Relaxed structures: Cd2SeTe

Films of Cd2SeTe with (11-20) faces were cut to different thicknesses. Each has the bulk's composition, and bare surfaces. The in-plane lattice was held at the bulk's, and all atoms relaxed.

The (11-20) surface of Cd2SeTe (P3m1), 4.5 Å film, relaxed in PBE (Quantum ESPRESSO):
8
Lattice="7.424 0 0 0 7.8558 0 0 0 15.266" pbc="T T F"
Te 4.765 6.49 6.128
Se 1.069 3.983 6.446
Cd 7.327 6.206 7.235
Cd 3.531 4.27 7.321
Cd 3.531 0.342 7.945
Cd 7.327 2.278 8.031
Se 1.069 0.055 8.82
Te 4.765 2.562 9.138

The (11-20) surface of Cd2SeTe (P3m1), 6.8 Å film, relaxed in PBE (Quantum ESPRESSO):
12
Lattice="7.424 0 0 0 7.8558 0 0 0 17.5319" pbc="T T F"
Te 4.681 6.751 6.226
Se 0.967 3.814 6.454
Cd 3.476 4.348 6.925
Cd 7.283 6.118 7.011
Cd 0.277 2.638 8.766
Te 4.758 2.61 8.766
Cd 3.781 7.728 8.766
Se 1.021 7.807 8.766
Cd 7.283 6.118 10.521
Cd 3.476 4.348 10.607
Se 0.967 3.814 11.078
Te 4.681 6.751 11.306

The (11-20) surface of Cd2SeTe (P3m1), 9.1 Å film, relaxed in PBE (Quantum ESPRESSO):
16
Lattice="7.424 0 0 0 7.8558 0 0 0 19.7979" pbc="T T F"
Te 4.681 6.681 6.116
Se 0.953 3.873 6.5
Cd 3.452 4.371 7.055
Cd 7.223 6.138 7.132
Cd 3.715 7.783 8.54
Cd 0.21 2.613 8.71
Te 4.722 2.603 8.846
Se 1.001 7.836 8.802
Se 1.001 3.908 10.996
Te 4.722 6.531 10.952
Cd 0.21 6.541 11.088
Cd 3.715 3.855 11.258
Cd 3.452 0.443 12.742
Cd 7.223 2.21 12.666
Se 0.953 7.801 13.298
Te 4.681 2.753 13.682
